Relaxed structures: Zr4O7Te

A uniaxial stress strained Zr4O7Te along [010]. Positive strain is tensile. Indices refer to the conventional cell of the ordered crystal (Pmm2). The atoms and the rest of the lattice relaxed, so that the only stress is the imposed one.

Zr4O7Te (Pmm2), -2.4% uniaxial strain along [010], relaxed in PBEsol:
{"group": "Pmm2", "cell": {"a": 3.535, "b": 3.678, "c": 12.809}, "sites": [["O", "1b", 0, 0.5, 0.4485], ["O", "1b", 0, 0.5, 0.6514], ["O", "1b", 0, 0.5, 0.8618], ["O", "1c", 0.5, 0, 0.007], ["O", "1c", 0.5, 0, 0.4052], ["O", "1c", 0.5, 0, 0.6073], ["O", "1c", 0.5, 0, 0.8057], ["Te", "1b", 0, 0.5, 0.1717], ["Zr", "1a", 0, 0, 0.5304], ["Zr", "1a", 0, 0, 0.9366], ["Zr", "1d", 0.5, 0.5, 0.3385], ["Zr", "1d", 0.5, 0.5, 0.7359]]}

Zr4O7Te (Pmm2), -1.2% uniaxial strain along [010], relaxed in PBEsol:
{"group": "Pmm2", "cell": {"a": 3.515, "b": 3.723, "c": 12.804}, "sites": [["O", "1b", 0, 0.5, 0.4493], ["O", "1b", 0, 0.5, 0.6517], ["O", "1b", 0, 0.5, 0.8622], ["O", "1c", 0.5, 0, 0.0068], ["O", "1c", 0.5, 0, 0.4044], ["O", "1c", 0.5, 0, 0.6072], ["O", "1c", 0.5, 0, 0.8051], ["Te", "1b", 0, 0.5, 0.1721], ["Zr", "1a", 0, 0, 0.5297], ["Zr", "1a", 0, 0, 0.9354], ["Zr", "1d", 0.5, 0.5, 0.3394], ["Zr", "1d", 0.5, 0.5, 0.7366]]}

Zr4O7Te (Pmm2), +1.2% uniaxial strain along [010], relaxed in PBEsol:
{"group": "Pmm2", "cell": {"a": 3.469, "b": 3.814, "c": 12.85}, "sites": [["O", "1b", 0, 0.5, 0.4519], ["O", "1b", 0, 0.5, 0.6529], ["O", "1b", 0, 0.5, 0.863], ["O", "1c", 0.5, 0, 0.0058], ["O", "1c", 0.5, 0, 0.403], ["O", "1c", 0.5, 0, 0.6067], ["O", "1c", 0.5, 0, 0.8038], ["Te", "1b", 0, 0.5, 0.173], ["Zr", "1a", 0, 0, 0.5282], ["Zr", "1a", 0, 0, 0.9323], ["Zr", "1d", 0.5, 0.5, 0.3415], ["Zr", "1d", 0.5, 0.5, 0.738]]}

Zr4O7Te (Pmm2), +2.4% uniaxial strain along [010], relaxed in PBEsol:
{"group": "Pmm2", "cell": {"a": 3.428, "b": 3.859, "c": 12.985}, "sites": [["O", "1b", 0, 0.5, 0.455], ["O", "1b", 0, 0.5, 0.6542], ["O", "1b", 0, 0.5, 0.8627], ["O", "1c", 0.5, 0, 0.0038], ["O", "1c", 0.5, 0, 0.4029], ["O", "1c", 0.5, 0, 0.6064], ["O", "1c", 0.5, 0, 0.8025], ["Te", "1b", 0, 0.5, 0.1741], ["Zr", "1a", 0, 0, 0.5273], ["Zr", "1a", 0, 0, 0.9288], ["Zr", "1d", 0.5, 0.5, 0.3437], ["Zr", "1d", 0.5, 0.5, 0.7385]]}

Zr4O7Te (Pmm2), +2.4% uniaxial strain along [010], other dimensions held, relaxed in PBEsol:
{"group": "Pmm2", "cell": {"a": 3.494, "b": 3.859, "c": 12.812}, "sites": [["O", "1b", 0, 0.5, 0.4519], ["O", "1b", 0, 0.5, 0.654], ["O", "1b", 0, 0.5, 0.864], ["O", "1c", 0.5, 0, 0.0049], ["O", "1c", 0.5, 0, 0.402], ["O", "1c", 0.5, 0, 0.6052], ["O", "1c", 0.5, 0, 0.803], ["Te", "1b", 0, 0.5, 0.1739], ["Zr", "1a", 0, 0, 0.5277], ["Zr", "1a", 0, 0, 0.9323], ["Zr", "1d", 0.5, 0.5, 0.3423], ["Zr", "1d", 0.5, 0.5, 0.7388]]}
